Computed properties of Al2B4N5Sb (Amm2)

Al2B4N5Sb was modelled from Al2B4N5P (Amm2; itself made from BN by substitution) by replacing P by Sb.

Method
The geometry is from PBE+D3(BJ) (VASP, 520 eV cutoff) under symmetry constraints. Single-point runs followed with the hybrid HSE06@PBE (GPAW). Values from the machine-learned potential PET-MAD-S 1.6+D3(BJ) follow a separate relaxation.

Computing times, on virtual CPUs of a shared server
Method | k-points | One run
PBE+D3(BJ) (VASP) | 4×6×6 | not given
HSE06@PBE (GPAW) | 2×3×3 | 2.5 min on 2 CPUs
PET-MAD-S 1.6+D3(BJ) | n/a | under 1 s on 1 CPU
One run is the wall time to compute the 12-atom cell from scratch, at fixed geometry with those k-points, plus any analysis of its bands, orbitals and charges, which differs between methods.

A machine-learned potential finds that this structure, once disturbed, distorts and gains at least 296 meV per atom. In PBE+D3(BJ), the conduction edge lies off the points of symmetry and was only roughly located, which at times puts the electron mass 10% or more off.

Structure
The crystal is orthorhombic (Amm2). Its primitive cell in POSCAR format:
Al2B4N5Sb
1.0
6.202 0 0
0 4.0616 3.1448
0 -4.0616 3.1448
B N Al Sb
4 5 2 1
Direct
0 0.7756 0.1175
0 0.1175 0.7756
0.5 0.2498 0.2498
0 0.292 0.292
0 0.2153 0.5602
0 0.5602 0.2153
0.5 0.0121 0.3158
0 0.0426 0.0426
0.5 0.3158 0.0121
0.5 0.6742 0.1192
0.5 0.1192 0.6742
0.5 0.6257 0.6257

Al has 2 N at 1.78 and 2 Sb at 2.48 to 2.68 Å.

Properties
Property | Method and value
Band gap (eV) | PBE+D3(BJ) gives 0.62, HSE06@PBE gives 1.32
Formation energy (eV/atom) | PBE+D3(BJ) gives −0.123, PET-MAD-S 1.6+D3(BJ) gives −0.187
Volume per atom (Å³) | PBE+D3(BJ) gives 13.20, PET-MAD-S 1.6+D3(BJ) gives 13.27
Harmonic-mean electron mass (m_e) | PBE+D3(BJ) gives 0.280

In PBE+D3(BJ) the gap is direct; the valence edge is mainly Sb p; the conduction edge is mainly B p.

Stability
At 0 K, PET-MAD-S 1.6+D3(BJ) finds it unstable, with imaginary vibration at the zone centre (down to 217i cm⁻¹).